Relaxed structures: VIrCo

Biaxial strain was applied to VIrCo in the (0001) plane. Positive strain is tensile. The atoms and the rest of the lattice relaxed, so that the only stress is the imposed one.

VIrCo (P63/mmc), relaxed in SG4 (VASP):
{"group": "P6_3/mmc", "cell": {"a": 4.028, "c": 5.199}, "sites": [["Co", "2d", "1/3", "2/3", 0.75], ["Ir", "2a", 0, 0, 0], ["V", "2c", "1/3", "2/3", 0.25]]}

VIrCo (P63/mmc), relaxed in LDA (Quantum ESPRESSO):
{"group": "P6_3/mmc", "cell": {"a": 3.99, "c": 5.172}, "sites": [["Co", "2d", "1/3", "2/3", 0.75], ["Ir", "2a", 0, 0, 0], ["V", "2c", "1/3", "2/3", 0.25]]}

VIrCo (P63/mmc), -1.5% biaxial strain in the (0001) plane, relaxed in r2SCAN (our DFT code):
{"group": "P6_3/mmc", "cell": {"a": 3.978, "c": 5.269}, "sites": [["Co", "2d", "1/3", "2/3", 0.75], ["Ir", "2a", 0, 0, 0], ["V", "2c", "1/3", "2/3", 0.25]]}

VIrCo (P63/mmc), -1.5% biaxial strain in the (0001) plane, relaxed in PBEsol (our DFT code):
{"group": "P6_3/mmc", "cell": {"a": 3.965, "c": 5.245}, "sites": [["Co", "2d", "1/3", "2/3", 0.75], ["Ir", "2a", 0, 0, 0], ["V", "2c", "1/3", "2/3", 0.25]]}

VIrCo (P63/mmc), -1.5% biaxial strain in the (0001) plane, relaxed in SG4 (VASP):
{"group": "P6_3/mmc", "cell": {"a": 3.968, "c": 5.244}, "sites": [["Co", "2d", "1/3", "2/3", 0.75], ["Ir", "2a", 0, 0, 0], ["V", "2c", "1/3", "2/3", 0.25]]}

VIrCo (P63/mmc), -1.5% biaxial strain in the (0001) plane, relaxed in LDA (Quantum ESPRESSO):
{"group": "P6_3/mmc", "cell": {"a": 3.93, "c": 5.219}, "sites": [["Co", "2d", "1/3", "2/3", 0.75], ["Ir", "2a", 0, 0, 0], ["V", "2c", "1/3", "2/3", 0.25]]}

VIrCo (P63/mmc), -1.5% biaxial strain in the (0001) plane, relaxed in HSE06 (our DFT code):
{"group": "P6_3/mmc", "cell": {"a": 3.951, "c": 5.253}, "sites": [["Co", "2d", "1/3", "2/3", 0.75], ["Ir", "2a", 0, 0, 0], ["V", "2c", "1/3", "2/3", 0.25]]}

VIrCo (P63/mmc), -0.75% biaxial strain in the (0001) plane, relaxed in r2SCAN (our DFT code):
{"group": "P6_3/mmc", "cell": {"a": 4.008, "c": 5.244}, "sites": [["Co", "2d", "1/3", "2/3", 0.75], ["Ir", "2a", 0, 0, 0], ["V", "2c", "1/3", "2/3", 0.25]]}

VIrCo (P63/mmc), -0.75% biaxial strain in the (0001) plane, relaxed in PBEsol (our DFT code):
{"group": "P6_3/mmc", "cell": {"a": 3.995, "c": 5.222}, "sites": [["Co", "2d", "1/3", "2/3", 0.75], ["Ir", "2a", 0, 0, 0], ["V", "2c", "1/3", "2/3", 0.25]]}

VIrCo (P63/mmc), -0.75% biaxial strain in the (0001) plane, relaxed in SG4 (VASP):
{"group": "P6_3/mmc", "cell": {"a": 3.998, "c": 5.221}, "sites": [["Co", "2d", "1/3", "2/3", 0.75], ["Ir", "2a", 0, 0, 0], ["V", "2c", "1/3", "2/3", 0.25]]}

VIrCo (P63/mmc), -0.75% biaxial strain in the (0001) plane, relaxed in LDA (Quantum ESPRESSO):
{"group": "P6_3/mmc", "cell": {"a": 3.96, "c": 5.195}, "sites": [["Co", "2d", "1/3", "2/3", 0.75], ["Ir", "2a", 0, 0, 0], ["V", "2c", "1/3", "2/3", 0.25]]}

VIrCo (P63/mmc), -0.75% biaxial strain in the (0001) plane, relaxed in HSE06 (our DFT code):
{"group": "P6_3/mmc", "cell": {"a": 3.982, "c": 5.225}, "sites": [["Co", "2d", "1/3", "2/3", 0.75], ["Ir", "2a", 0, 0, 0], ["V", "2c", "1/3", "2/3", 0.25]]}

VIrCo (P63/mmc), +0.75% biaxial strain in the (0001) plane, relaxed in r2SCAN (our DFT code):
{"group": "P6_3/mmc", "cell": {"a": 4.069, "c": 5.2}, "sites": [["Co", "2d", "1/3", "2/3", 0.75], ["Ir", "2a", 0, 0, 0], ["V", "2c", "1/3", "2/3", 0.25]]}

VIrCo (P63/mmc), +0.75% biaxial strain in the (0001) plane, relaxed in PBEsol (our DFT code):
{"group": "P6_3/mmc", "cell": {"a": 4.055, "c": 5.18}, "sites": [["Co", "2d", "1/3", "2/3", 0.75], ["Ir", "2a", 0, 0, 0], ["V", "2c", "1/3", "2/3", 0.25]]}

VIrCo (P63/mmc), +0.75% biaxial strain in the (0001) plane, relaxed in SG4 (VASP):
{"group": "P6_3/mmc", "cell": {"a": 4.058, "c": 5.179}, "sites": [["Co", "2d", "1/3", "2/3", 0.75], ["Ir", "2a", 0, 0, 0], ["V", "2c", "1/3", "2/3", 0.25]]}

VIrCo (P63/mmc), +0.75% biaxial strain in the (0001) plane, relaxed in LDA (Quantum ESPRESSO):
{"group": "P6_3/mmc", "cell": {"a": 4.02, "c": 5.151}, "sites": [["Co", "2d", "1/3", "2/3", 0.75], ["Ir", "2a", 0, 0, 0], ["V", "2c", "1/3", "2/3", 0.25]]}

VIrCo (P63/mmc), +0.75% biaxial strain in the (0001) plane, relaxed in HSE06 (our DFT code):
{"group": "P6_3/mmc", "cell": {"a": 4.042, "c": 5.175}, "sites": [["Co", "2d", "1/3", "2/3", 0.75], ["Ir", "2a", 0, 0, 0], ["V", "2c", "1/3", "2/3", 0.25]]}

VIrCo (P63/mmc), +1.5% biaxial strain in the (0001) plane, relaxed in r2SCAN (our DFT code):
{"group": "P6_3/mmc", "cell": {"a": 4.099, "c": 5.18}, "sites": [["Co", "2d", "1/3", "2/3", 0.75], ["Ir", "2a", 0, 0, 0], ["V", "2c", "1/3", "2/3", 0.25]]}

VIrCo (P63/mmc), +1.5% biaxial strain in the (0001) plane, relaxed in PBEsol (our DFT code):
{"group": "P6_3/mmc", "cell": {"a": 4.085, "c": 5.161}, "sites": [["Co", "2d", "1/3", "2/3", 0.75], ["Ir", "2a", 0, 0, 0], ["V", "2c", "1/3", "2/3", 0.25]]}

VIrCo (P63/mmc), +1.5% biaxial strain in the (0001) plane, relaxed in SG4 (VASP):
{"group": "P6_3/mmc", "cell": {"a": 4.089, "c": 5.16}, "sites": [["Co", "2d", "1/3", "2/3", 0.75], ["Ir", "2a", 0, 0, 0], ["V", "2c", "1/3", "2/3", 0.25]]}

VIrCo (P63/mmc), +1.5% biaxial strain in the (0001) plane, relaxed in LDA (Quantum ESPRESSO):
{"group": "P6_3/mmc", "cell": {"a": 4.05, "c": 5.131}, "sites": [["Co", "2d", "1/3", "2/3", 0.75], ["Ir", "2a", 0, 0, 0], ["V", "2c", "1/3", "2/3", 0.25]]}

VIrCo (P63/mmc), +1.5% biaxial strain in the (0001) plane, relaxed in HSE06 (our DFT code):
{"group": "P6_3/mmc", "cell": {"a": 4.072, "c": 5.155}, "sites": [["Co", "2d", "1/3", "2/3", 0.75], ["Ir", "2a", 0, 0, 0], ["V", "2c", "1/3", "2/3", 0.25]]}

VIrCo (P63/mmc), +1.5% biaxial strain in the (0001) plane, other dimensions held, relaxed in r2SCAN (our DFT code):
{"group": "P6_3/mmc", "cell": {"a": 4.099, "c": 5.222}, "sites": [["Co", "2d", "1/3", "2/3", 0.75], ["Ir", "2a", 0, 0, 0], ["V", "2c", "1/3", "2/3", 0.25]]}

VIrCo (P63/mmc), +1.5% biaxial strain in the (0001) plane, other dimensions held, relaxed in PBEsol (our DFT code):
{"group": "P6_3/mmc", "cell": {"a": 4.085, "c": 5.2}, "sites": [["Co", "2d", "1/3", "2/3", 0.75], ["Ir", "2a", 0, 0, 0], ["V", "2c", "1/3", "2/3", 0.25]]}

VIrCo (P63/mmc), +1.5% biaxial strain in the (0001) plane, other dimensions held, relaxed in SG4 (VASP):
{"group": "P6_3/mmc", "cell": {"a": 4.089, "c": 5.199}, "sites": [["Co", "2d", "1/3", "2/3", 0.75], ["Ir", "2a", 0, 0, 0], ["V", "2c", "1/3", "2/3", 0.25]]}

VIrCo (P63/mmc), +1.5% biaxial strain in the (0001) plane, other dimensions held, relaxed in LDA (Quantum ESPRESSO):
{"group": "P6_3/mmc", "cell": {"a": 4.05, "c": 5.172}, "sites": [["Co", "2d", "1/3", "2/3", 0.75], ["Ir", "2a", 0, 0, 0], ["V", "2c", "1/3", "2/3", 0.25]]}

VIrCo (P63/mmc), +1.5% biaxial strain in the (0001) plane, other dimensions held, relaxed in HSE06 (our DFT code):
{"group": "P6_3/mmc", "cell": {"a": 4.072, "c": 5.199}, "sites": [["Co", "2d", "1/3", "2/3", 0.75], ["Ir", "2a", 0, 0, 0], ["V", "2c", "1/3", "2/3", 0.25]]}
